Magnetic moments of EuBrI (Pnma)

The starting structure is Materials Project mp-31361.

VASP relaxed the atoms and the lattice in PBE+U, with PBE PAW potentials (Br, I, Eu), a 520 eV cutoff, Gaussian smearing of 0.05 eV, U = 6 eV on Eu f and 3×5×2 k-points along the computed cell's own vectors. The spins are collinear and spin–orbit coupling is left out, so no moment has an orbital part. An atom's moment is the part within a sphere round it, so the atoms' moments needn't add up to the cell's. In a test, a search of spin orders like the one below ended with antiparallel spins for three in four known antiferromagnets, and with parallel ones for seven in eight ferromagnets.

Computing times, on virtual CPUs of a shared Intel Xeon server
Method | k-points | Work | Runs | Total CPU time
PBE+U (VASP) | 3×5×2 | 1 cell of 12 atoms, relaxed | 7 | 16 h
A total includes any relaxation, mostly from another method's geometry, and further runs for band edges, spin states, other properties or references, whose cells and meshes can differ.

The PBE+U formation energy is against the pure elements, each relaxed by the same method. It includes the fitted corrections of Wang et al. (2021) that the Materials Project uses: −0.534 eV for each Br and −0.379 eV for each I. In a test on known compounds, such values lay typically 0.05 eV per atom from measured enthalpies, and over 0.18 in one case of ten. It doesn't show whether the crystal is stable against other compounds.

Net spin moment of the 12-atom cell: PBE+U gives 28.00 μB
Formation energy: PBE+U gives −2.174 eV/atom
Volume: PBE+U gives 33.91 Å³ per atom

In PBE+U the state given has parallel spins, and a gap at the computed k-points. Its spins started with sizes of 7 μB on Eu. The crystal was first relaxed from a start with parallel spins, and two other patterns of signs were then tried at that geometry. The first state is the one given. The nearest other had antiparallel spins that cancel, and lay within 1 meV per atom of Eu of it, above or below. So small a difference leaves the true order open. The relaxation kept the symmetry of the atoms and their starting spins. Any distortions of under 0.02 Å were then averaged out.

The crystal is orthorhombic, Pnma (No. 62), with a = 8.509 Å, b = 4.863 Å, c = 9.834 Å. These and the sites are of the conventional cell, and the computed one has 12 atoms.

Element | Site | Position | Spin moment in PBE+U (μB)
Br | 4c | 0.1445, 1/4, 0.9344 | −0.03
I | 4c | 0.0269, 1/4, 0.3332 | −0.02
Eu | 4c | 0.2259, 3/4, 0.1263 | 6.74

The measured lattice constant a is 8.3723 Å at 293 K (Liao et al., 2004), while PBE+U gives 8.509 Å. The measured lattice constant b is 4.7404 Å at 293 K (Liao et al., 2004), while PBE+U gives 4.863 Å. The measured lattice constant c is 9.799 Å at 293 K (Liao et al., 2004), while PBE+U gives 9.834 Å.